Relaxed structures: AgTl3Te2

In AgTl3Te2, one Tl atom in 12 (12-fold site) was replaced by Cd, Hg or Pb. All runs used one cell of 24 atoms, in which the atoms and the lattice relaxed.

AgTl3Te2 (P21/c), relaxed in r2SCAN:
{"group": "P2_1/c", "cell": {"a": 11.223, "b": 7.653, "c": 9.91, "beta": 116.08}, "sites": [["Ag", "4e", 0.4059, 0.6626, 0.824], ["Te", "4e", 0.1281, 0.7251, 0.6915], ["Te", "4e", 0.4634, 0.225, 0.3536], ["Tl", "4e", 0.0843, 0.2098, 0.166], ["Tl", "4e", 0.266, 0.0058, 0.5387], ["Tl", "4e", 0.2932, 0.0113, 0.9866]]}

AgTl3Te2 (P21/c), relaxed in r2SCAN+rVV10:
{"group": "P2_1/c", "cell": {"a": 11.102, "b": 7.473, "c": 9.874, "beta": 116.33}, "sites": [["Ag", "4e", 0.4052, 0.6666, 0.8241], ["Te", "4e", 0.125, 0.7309, 0.6896], ["Te", "4e", 0.4616, 0.228, 0.3532], ["Tl", "4e", 0.0872, 0.2138, 0.1676], ["Tl", "4e", 0.2646, 0.0082, 0.5353], ["Tl", "4e", 0.2887, 0.0133, 0.9871]]}

AgTl3Te2 (P21/c), relaxed in HSE06:
{"group": "P2_1/c", "cell": {"a": 11.262, "b": 7.717, "c": 9.905, "beta": 116.02}, "sites": [["Ag", "4e", 0.4077, 0.6624, 0.8261], ["Te", "4e", 0.1303, 0.7227, 0.693], ["Te", "4e", 0.4638, 0.2251, 0.3531], ["Tl", "4e", 0.082, 0.2055, 0.1651], ["Tl", "4e", 0.2659, 0.0031, 0.541], ["Tl", "4e", 0.2956, 0.0111, 0.9868]]}

Cd substituting for Tl (12-fold site) in AgTl3Te2 (P21/c), 1 in 12, relaxed in r2SCAN:
24
Lattice="0.0376 7.5522 0.0448 -4.4732 0.0296 8.933 11.2406 0.0576 0.0566" pbc="T T T"
Tl 8.057 7.454 0.269
Tl 2.871 3.737 0.45
Tl 0.25 1.6 1.411
Te 5.445 5.546 1.435
Ag 5.993 2.551 1.764
Te 0.489 5.824 1.785
Ag 3.028 6.881 2.136
Te 8.488 1.958 2.941
Te 3.59 1.843 3.236
Tl 8.739 5.307 3.193
Tl 6.141 7.543 4.257
Tl 1.025 3.759 4.441
Tl 0.644 0.106 4.665
Tl 5.607 3.977 4.734
Te 3.094 5.838 5.877
Ag 3.525 1.184 6.072
Tl -2.11 2.165 6.123
Te -1.588 5.697 6.334
Te 6.058 1.756 7.268
Ag 0.962 4.997 7.526
Tl 6.608 6.012 7.577
Te 1.361 2.062 7.8
Cd -0.545 7.506 8.443
Tl 3.967 3.922 8.724

Cd substituting for Tl (12-fold site) in AgTl3Te2 (P21/c), 1 in 12, relaxed in PBEsol:
24
Lattice="0.0441 7.3664 0.0441 -4.3113 0.0253 8.588 11.0381 0.0663 0.1568" pbc="T T T"
Tl 7.943 7.304 0.302
Tl 2.842 3.676 0.436
Tl 0.36 1.566 1.331
Te 5.44 5.366 1.445
Te 0.503 5.69 1.686
Ag 5.952 2.413 1.753
Ag 3.051 6.445 2.486
Te 8.447 1.928 2.902
Te 3.526 1.784 3.098
Tl 8.624 5.229 3.141
Tl 6.1 7.366 4.156
Tl 0.972 3.649 4.263
Tl 0.598 0.177 4.521
Tl 5.627 3.844 4.587
Te 3.127 5.754 5.533
Ag 3.493 1.244 5.899
Tl -1.977 2.158 5.941
Te -1.521 5.634 6.127
Te 6.013 1.709 7.062
Ag 1.022 4.931 7.196
Tl 6.487 5.827 7.317
Te 1.308 2.027 7.517
Tl 3.918 3.836 8.431
Cd -0.56 7.305 8.381

Cd substituting for Tl (12-fold site) in AgTl3Te2 (P21/c), 1 in 12, relaxed in r2SCAN+rVV10:
24
Lattice="0.0484 7.4067 0.0432 -4.4304 0.0212 8.8139 11.1369 0.0731 0.0577" pbc="T T T"
Tl 8.03 7.318 0.244
Tl 2.858 3.66 0.409
Tl 0.313 1.578 1.379
Te 5.431 5.451 1.422
Ag 5.969 2.456 1.728
Te 0.468 5.672 1.732
Ag 3.007 6.639 2.289
Te 8.467 1.903 2.896
Tl 8.661 5.252 3.147
Te 3.553 1.837 3.173
Tl 6.115 7.404 4.214
Tl 0.957 3.659 4.369
Tl 0.595 0.139 4.601
Tl 5.629 3.903 4.647
Te 3.087 5.728 5.706
Ag 3.496 1.203 5.99
Tl -2.061 2.13 6.063
Te -1.594 5.656 6.26
Te 6.022 1.749 7.177
Ag 0.962 4.949 7.388
Tl 6.515 5.862 7.441
Te 1.318 2.02 7.674
Cd -0.614 7.392 8.457
Tl 3.921 3.859 8.616

Cd substituting for Tl (12-fold site) in AgTl3Te2 (P21/c), 1 in 12, relaxed in HSE06:
24
Lattice="0.0136 7.6347 0.0681 -4.5018 0.0719 8.9146 11.2864 0.0225 0.0439" pbc="T T T"
Tl 8.033 7.515 0.288
Tl 2.831 3.81 0.501
Tl 0.191 1.61 1.448
Te 5.434 5.602 1.413
Ag 5.959 2.576 1.721
Te 0.483 5.923 1.83
Ag 3.059 6.889 2.233
Te 8.459 2.02 2.91
Te 3.598 1.828 3.211
Tl 8.774 5.335 3.194
Tl 6.152 7.642 4.243
Tl 1.073 3.792 4.435
Tl 0.607 0.071 4.68
Tl 5.571 4.007 4.716
Te 3.093 5.949 5.863
Ag 3.546 1.227 6.062
Tl -2.103 2.255 6.139
Te -1.605 5.66 6.341
Te 6.081 1.804 7.254
Ag 0.976 5.054 7.503
Tl 6.617 6.16 7.577
Te 1.366 2.112 7.766
Cd -0.575 7.595 8.376
Tl 3.97 3.947 8.682

Hg substituting for Tl (12-fold site) in AgTl3Te2 (P21/c), 1 in 12, relaxed in r2SCAN:
24
Lattice="0.0074 7.577 -0.0029 -4.459 -0.0079 9.0032 11.0941 0.0106 0.0029" pbc="T T T"
Tl 7.807 7.432 0.131
Tl 2.815 3.717 0.355
Te 5.406 5.463 1.389
Tl 0.273 1.51 1.465
Ag 5.809 2.535 1.641
Te 0.495 5.764 1.779
Ag 3.068 6.748 2.245
Te 8.305 1.94 2.816
Tl 8.639 5.269 3.108
Te 3.516 1.787 3.27
Tl 6.047 7.502 4.201
Tl 1.037 3.737 4.454
Tl 5.562 3.907 4.686
Tl 0.6 0.037 4.797
Te 3.071 5.834 5.876
Tl -2.036 2.193 5.997
Ag 3.538 1.208 6.119
Te -1.623 5.536 6.293
Te 6.082 1.74 7.28
Ag 0.895 5.033 7.546
Tl 6.461 6.019 7.567
Te 1.308 2.04 7.761
Hg -1.262 0.179 8.555
Tl 3.898 3.831 8.706

Hg substituting for Tl (12-fold site) in AgTl3Te2 (P21/c), 1 in 12, relaxed in PBEsol:
24
Lattice="0.0287 7.348 0.0145 -4.3701 0.0003 8.7381 10.8816 0.0417 0.0071" pbc="T T T"
Tl 7.744 7.271 0.121
Tl 2.794 3.609 0.321
Te 5.346 5.347 1.329
Tl 0.353 1.475 1.41
Ag 5.737 2.471 1.596
Te 0.486 5.558 1.698
Ag 3.025 6.327 2.584
Te 8.22 1.905 2.73
Tl 8.478 5.171 2.996
Te 3.436 1.75 3.124
Tl 5.991 7.315 4.106
Tl 0.973 3.593 4.32
Tl 5.545 3.799 4.52
Tl 0.516 0.086 4.619
Te 3.089 5.735 5.59
Ag 3.445 1.3 5.941
Tl -1.949 2.108 5.896
Te -1.614 5.455 6.106
Te 5.972 1.734 7.072
Ag 0.911 4.951 7.236
Tl 6.3 5.827 7.308
Te 1.205 2.021 7.501
Hg -1.316 0.108 8.54
Tl 3.794 3.766 8.451

Hg substituting for Tl (12-fold site) in AgTl3Te2 (P21/c), 1 in 12, relaxed in r2SCAN+rVV10:
24
Lattice="0.0269 7.3926 0.0121 -4.4544 -0.0013 8.8956 11.0065 0.0389 -0.035" pbc="T T T"
Tl 7.825 7.287 0.086
Tl 2.818 3.625 0.307
Te 5.383 5.394 1.33
Tl 0.321 1.499 1.44
Ag 5.789 2.477 1.576
Te 0.476 5.582 1.728
Ag 3.041 6.405 2.569
Te 8.286 1.895 2.741
Tl 8.573 5.202 3.015
Te 3.491 1.791 3.182
Tl 6.043 7.35 4.157
Tl 0.972 3.601 4.386
Tl 5.597 3.838 4.57
Tl 0.514 0.077 4.697
Te 3.07 5.727 5.673
Ag 3.485 1.29 6.02
Tl -2.001 2.101 5.979
Te -1.663 5.489 6.195
Te 6.03 1.756 7.171
Ag 0.878 4.989 7.372
Tl 6.362 5.855 7.415
Te 1.233 2.009 7.614
Tl 3.819 3.78 8.574
Hg -1.399 0.142 8.675

Pb substituting for Tl (12-fold site) in AgTl3Te2 (P21/c), 1 in 12, relaxed in r2SCAN:
24
Lattice="-0.0024 7.4797 0.0052 -4.4879 0.0075 9.0342 11.2192 -0.0012 0.0297" pbc="T T T"
Tl 8.02 7.422 0.161
Tl 2.854 3.655 0.318
Tl 0.218 1.65 1.413
Te 5.4 5.49 1.363
Ag 5.839 2.345 1.581
Te 0.622 5.81 1.654
Te 8.388 2.05 2.799
Ag 3.104 6.244 2.999
Tl 8.849 5.422 3.129
Te 3.549 1.74 3.197
Tl 6.128 7.468 4.253
Tl 0.974 3.699 4.416
Tl 5.667 3.839 4.612
Tl 0.599 0.107 4.719
Te 3.106 5.723 5.847
Tl -2.115 2.158 6.032
Ag 3.507 1.173 6.098
Te -1.591 5.652 6.407
Te 6.054 1.713 7.29
Ag 0.94 4.893 7.516
Tl 6.526 5.856 7.54
Te 1.24 1.953 7.734
Tl 3.883 3.777 8.78
Pb -1.015 7.471 8.976

Pb substituting for Tl (12-fold site) in AgTl3Te2 (P21/c), 1 in 12, relaxed in PBEsol:
24
Lattice="-0.0297 7.2582 -0.0141 -4.3703 0.0005 8.7982 11.0252 -0.0423 0.0786" pbc="T T T"
Tl 7.846 7.192 0.147
Tl 2.793 3.493 0.264
Tl 0.213 1.625 1.435
Te 5.32 5.255 1.374
Ag 5.752 2.229 1.551
Te 0.634 5.587 1.569
Te 8.259 1.988 2.808
Tl 8.666 5.302 3.015
Ag 3.049 5.992 2.954
Te 3.459 1.66 3.106
Tl 5.998 7.194 4.167
Tl 0.906 3.596 4.29
Tl 5.619 3.673 4.539
Tl 0.626 0.085 4.616
Te 3.088 5.528 5.753
Ag 3.523 1.142 5.948
Tl -2.002 2.007 5.905
Te -1.612 5.415 6.157
Te 6.006 1.672 7.178
Ag 0.869 4.787 7.327
Tl 6.375 5.626 7.338
Te 1.262 1.901 7.502
Tl 3.825 3.678 8.594
Pb -1.002 7.231 8.803

Pb substituting for Tl (12-fold site) in AgTl3Te2 (P21/c), 1 in 12, relaxed in r2SCAN+rVV10:
24
Lattice="-0.0028 7.306 0.0015 -4.4742 0.0031 9.0152 11.0844 -0.0018 -0.0203" pbc="T T T"
Tl 7.962 7.234 0.098
Tl 2.81 3.569 0.252
Te 5.358 5.372 1.347
Tl 0.225 1.653 1.431
Ag 5.754 2.272 1.537
Te 0.583 5.635 1.624
Te 8.293 1.958 2.758
Ag 3.052 6.05 2.977
Tl 8.694 5.334 3.062
Te 3.471 1.719 3.163
Tl 6.034 7.279 4.239
Tl 0.885 3.606 4.402
Tl 5.634 3.75 4.559
Tl 0.565 0.103 4.666
Te 3.063 5.563 5.815
Ag 3.46 1.179 6.048
Tl -2.077 2.073 6.012
Te -1.63 5.54 6.36
Te 5.989 1.712 7.252
Ag 0.886 4.813 7.487
Tl 6.386 5.678 7.458
Te 1.184 1.887 7.679
Tl 3.798 3.694 8.763
Pb -1.091 0.015 8.965

Pb substituting for Tl (12-fold site) in AgTl3Te2 (P21/c), 1 in 12, relaxed in HSE06:
24
Lattice="-0.0292 7.624 0.0205 -4.396 0.0424 8.7916 11.3325 -0.0415 0.1992" pbc="T T T"
Tl 8.041 7.542 0.328
Tl 2.852 3.722 0.423
Tl 0.231 1.636 1.421
Te 5.444 5.581 1.397
Ag 5.974 2.443 1.67
Te 0.641 5.972 1.669
Te 8.512 2.099 2.891
Ag 3.148 6.343 2.98
Te 3.663 1.712 3.18
Tl 8.914 5.414 3.154
Tl 6.248 7.593 4.235
Tl 1.139 3.756 4.283
Tl 0.671 0.105 4.729
Tl 5.7 3.904 4.651
Te 3.19 5.886 5.807
Tl -2.017 2.257 5.918
Ag 3.703 1.213 6.078
Te -1.574 5.717 6.235
Te 6.26 1.735 7.259
Ag 0.966 4.979 7.339
Tl 6.661 6.03 7.513
Te 1.375 2.016 7.626
Tl 4.036 3.861 8.609
Pb -0.922 7.608 8.763
